Relaxed structures: Ba3Sc2ZrO9

In Ba3Sc2ZrO9, a fraction x of the O atoms was replaced by S. Every composition used one cell of 15 atoms with 9 of these sites, and the atoms and the lattice relaxed.

Ba3Sc2ZrSO8 (C2/m), unstable to distortion according to a learned potential, relaxed in PBEsol:
{"group": "C2/m", "cell": {"a": 10.271, "b": 5.897, "c": 7.61, "beta": 93.59}, "sites": [["Ba", "2a", 0, 0, 0], ["Ba", "4i", 0.1668, 0.5, 0.3499], ["O", "4e", 0.25, 0.25, 0], ["O", "4i", 0.1411, 0, 0.3133], ["O", "8j", 0.1055, 0.2518, 0.6426], ["S", "2b", 0, 0.5, 0], ["Sc", "4i", 0.1921, 0.5, 0.8023], ["Zr", "2c", 0, 0, 0.5]]}

Ba3Sc2ZrSO8 (C2/m), unstable to distortion according to a learned potential, relaxed in HSE06:
{"group": "C2/m", "cell": {"a": 10.185, "b": 5.939, "c": 7.755, "beta": 93.75}, "sites": [["Ba", "2a", 0, 0, 0], ["Ba", "4i", 0.1647, 0.5, 0.3534], ["O", "4e", 0.25, 0.25, 0], ["O", "4i", 0.1396, 0, 0.3133], ["O", "8j", 0.1066, 0.252, 0.6399], ["S", "2b", 0, 0.5, 0], ["Sc", "4i", 0.1915, 0.5, 0.7941], ["Zr", "2c", 0, 0, 0.5]]}

Ba3Sc2ZrS5O4 (P1), relaxed in PBEsol:
15
Lattice="-0.4602 -5.886 2.9065 0.2134 6.1397 3.348 -8.0439 -0.4769 0.3016" pbc="T T T"
Zr -4.108 -0.178 0.542
O -5.48 0.676 1.737
O -3.167 -0.922 2.297
Sc -6.798 1.823 2.749
Sc -1.585 -1.891 3.036
S -0.146 0.273 3.047
Ba -8.234 -5.965 3.084
S -3.031 -4.057 3.281
Ba -5.449 -1.789 3.486
Ba -3.1 1.527 3.539
S -5.37 3.672 3.729
S -0.633 3.666 3.95
O -8.023 -3.426 4.028
O -4.943 0.285 4.941
S -2.45 -1.381 5.503

Ba3Sc2ZrS5O4 (P1), relaxed in HSE06:
15
Lattice="-0.4762 -5.9647 2.9517 0.2386 6.2019 3.3625 -8.1302 -0.5055 0.2917" pbc="T T T"
Zr -4.145 -0.183 0.555
O -5.536 0.668 1.73
O -3.188 -0.946 2.306
S -1.973 4.546 2.621
Sc -6.877 1.828 2.714
Ba -8.339 -6.086 3.119
Sc -1.607 -1.92 3.059
S -0.127 0.268 3.08
S -3.082 -4.118 3.332
Ba -5.484 -1.815 3.516
Ba -3.131 1.529 3.583
S -5.419 3.676 3.725
S -0.64 3.685 3.962
O -8.148 -3.503 4.06
O -4.945 0.241 5.028

Ba3Sc2ZrS7O2 (C2/m), unstable to distortion according to a learned potential, relaxed in PBEsol:
{"group": "C2/m", "cell": {"a": 10.897, "b": 7.122, "c": 8.434, "beta": 96.56}, "sites": [["Ba", "2a", 0, 0, 0], ["Ba", "4i", 0.1471, 0.5, 0.6837], ["O", "4i", 0.1262, 0, 0.6984], ["S", "2b", 0, 0.5, 0], ["S", "4e", 0.25, 0.25, 0], ["S", "8j", 0.1119, 0.2522, 0.3597], ["Sc", "4i", 0.2067, 0.5, 0.2062], ["Zr", "2c", 0, 0, 0.5]]}

Ba3Sc2ZrS7O2 (C2/m), unstable to distortion according to a learned potential, relaxed in HSE06:
{"group": "C2/m", "cell": {"a": 10.911, "b": 7.202, "c": 8.614, "beta": 96.78}, "sites": [["Ba", "2a", 0, 0, 0], ["Ba", "4i", 0.1501, 0.5, 0.6758], ["O", "4i", 0.1312, 0, 0.6887], ["S", "2b", 0, 0.5, 0], ["S", "4e", 0.25, 0.25, 0], ["S", "8j", 0.1079, 0.2514, 0.3564], ["Sc", "4i", 0.2053, 0.5, 0.2113], ["Zr", "2c", 0, 0, 0.5]]}

Ba3Sc2ZrS9 (P-3m1), relaxed in PBEsol:
{"group": "P-3m1", "cell": {"a": 6.993, "c": 8.586}, "sites": [["Ba", "1a", 0, 0, 0], ["Ba", "2d", "1/3", "2/3", 0.329], ["S", "3e", 0, 0.5, 0], ["S", "6i", 0.1675, 0.3349, 0.6668], ["Sc", "2d", "1/3", "2/3", 0.8369], ["Zr", "1b", 0, 0, 0.5]]}

Ba3Sc2ZrS9 (P-3m1), relaxed in HSE06:
{"group": "P-3m1", "cell": {"a": 7.065, "c": 8.669}, "sites": [["Ba", "1a", 0, 0, 0], ["Ba", "2d", "1/3", "2/3", 0.3291], ["S", "3e", 0, 0.5, 0], ["S", "6i", 0.167, 0.3339, 0.6663], ["Sc", "2d", "1/3", "2/3", 0.8368], ["Zr", "1b", 0, 0, 0.5]]}
